Relaxed structures: AuCuO4F2

In a sheet of AuCuO4F2, every F atom was replaced by Cl or Br. Each began in the structure of AuCuO4F2, and the atoms and the in-plane lattice relaxed within its symmetry.

A sheet of AuCuO4F2, relaxed in PBE (VASP):
8
Lattice="3.9795 0 0 0 6.6778 0 0 0 14.8729" pbc="T T F"
O 1.214 0.606 6.413
O 0.95 5.993 6.421
F 1.065 3.41 6.465
Au 0 1.876 7.436
Cu 1.99 4.816 7.436
F 2.914 3.41 8.408
O 2.765 0.606 8.46
O 3.03 5.993 8.451

A sheet of AuCuO4Cl2, relaxed in PBE (VASP):
8
Lattice="3.9541 0 0 0 7.1216 0 0 0 15.3777" pbc="T T F"
Cl 1.052 3.612 6.318
O 1.217 0.611 6.64
O 0.949 6.442 6.652
Au 0 1.935 7.689
Cu 1.977 5.221 7.689
O 2.737 0.611 8.738
O 3.005 6.442 8.725
Cl 2.902 3.612 9.06

A sheet of AuCuO4Br2, relaxed in PBE (VASP):
8
Lattice="4.0081 0 0 0 7.3041 0 0 0 15.4773" pbc="T T F"
Br 1.066 3.7 6.244
O 1.232 0.612 6.688
O 0.968 6.622 6.701
Au 0 1.945 7.739
Cu 2.004 5.404 7.739
O 2.776 0.612 8.789
O 3.04 6.622 8.776
Br 2.942 3.7 9.234
